Cs2CeI3Br3 (P1)

This crystal was modelled from Cs2CeCl6 (P-3m1) by replacing Cl by Br, then replacing 50% of the Br by I in an ordered pattern.

VASP relaxed the cell in r2SCAN, with PBE PAW potentials (Br, I, Cs_sv, Ce), a 500 eV cutoff, Gaussian smearing of 0.02 eV. A copy was also relaxed with the hybrid HSE06 (VASP).

Computing times, on virtual CPUs of a shared Intel Xeon server
Method | k-points | One run
r2SCAN (VASP) | 4×4×4 | not given
r2SCAN (GPAW) | 4×4×4 | 14 min on 8 CPUs
MS2 (VASP) | 4×4×4 | not given
HSE06 (VASP) | 3×3×3 | not given
One run is the wall time to compute the 9-atom cell from scratch, at fixed geometry with those k-points, plus any analysis of its bands, orbitals and charges, which differs between methods. Semilocal runs correct the energies, forces and stresses of HSE06 (VASP) for a coarse k-mesh, and a single run's time leaves them out.

Spin-orbit coupling is left out of the properties listed below, though the crystal holds I. The formation energy's elemental references include the Br2 molecule and the I2 molecule. The HSE06 k-mesh is coarse, which can put its gap about 0.05 eV off. A review of the runs doubts the volume per atom from HSE06 (VASP), as this method may have relaxed the cell to another structure than the given one.

data_Cs2CeI3Br3
_symmetry_space_group_name_H-M 'P1'
_symmetry_Int_Tables_number 1
_cell_length_a 6.722
_cell_length_b 8.13
_cell_length_c 8.172
_cell_angle_alpha 61.55
_cell_angle_beta 88.79
_cell_angle_gamma 88.51
loop_
_atom_site_label
_atom_site_fract_x
_atom_site_fract_y
_atom_site_fract_z
I1 0.7439 0.3389 0.8267
Br1 0.2443 0.6676 0.1706
I2 0.7497 0.8442 0.3522
I3 0.2514 0.1555 0.6454
Br2 0.7743 0.8161 0.8614
Br3 0.2302 0.1794 0.1441
Cs1 0.2404 0.6529 0.6772
Cs2 0.7565 0.3539 0.3177
Ce1 0.0092 0.9915 0.0046

Band gap (eV): r2SCAN gives 0.94, HSE06 gives 2.00
Formation energy (eV/atom): r2SCAN gives −1.930, HSE06 gives −1.807
Volume per atom (Å³): r2SCAN gives 43.61, HSE06 gives 46.00

In r2SCAN the gap is direct; the valence edge is mainly I p; the conduction edge is mainly Ce f. SOGGA in the program VASP disagrees on the volume per atom, giving 40.33 Å³. The hybrid DD-r2SCANH in the program VASP has no result, as it needs a permittivity, and no sound one was reached. The machine-learned potential SevenNet-l3i5 has no result, as it relaxes the crystal to another structure.

Its r2SCAN energy of mixing from Cs2CeBr6 and Cs2CeI6 in the P-3m1 structure is +6 meV/atom.